Relaxed structures: InSb

One point defect at a time was put into InSb: In vacancy; Sb vacancy. The perfect cell has 32 atoms. Its lattice was held, and the atoms relaxed.

A neutral In vacancy in InSb (F-43m), 32-atom cell, relaxed in r2SCAN (VASP):
{"group": "I-43m", "cell": {"a": 13.115}, "sites": [["In", "6b", 0, 0, 0.5], ["In", "24g", 0.0058, 0.2442, 0.7558], ["Sb", "8c", 0.1077, 0.1077, 0.8923], ["Sb", "24g", 0.1262, 0.1262, 0.3733]]}

A neutral Sb vacancy in InSb (F-43m), 32-atom cell, relaxed in r2SCAN (VASP):
{"group": "I-43m", "cell": {"a": 13.115}, "sites": [["In", "8c", 0.1096, 0.1096, 0.1096], ["In", "24g", 0.1262, 0.3734, 0.3734], ["Sb", "6b", 0, 0, 0.5], ["Sb", "24g", 0.0009, 0.246, 0.246]]}

A neutral Sb vacancy in InSb (F-43m), 32-atom cell, relaxed in PBEsol (VASP):
{"group": "I-43m", "cell": {"a": 13.044}, "sites": [["In", "8c", 0.1065, 0.1065, 0.1065], ["In", "24g", 0.1267, 0.1267, 0.6268], ["Sb", "6b", 0, 0, 0.5], ["Sb", "24g", 0.0018, 0.2452, 0.2452]]}

A neutral Sb vacancy in InSb (F-43m), 32-atom cell, relaxed in PBE (CP2K):
{"group": "I-43m", "cell": {"a": 13.308}, "sites": [["In", "8c", 0.1105, 0.1105, 0.1105], ["In", "24g", 0.1264, 0.1264, 0.6265], ["Sb", "6b", 0, 0, 0.5], ["Sb", "24g", 0.0009, 0.2464, 0.2464]]}
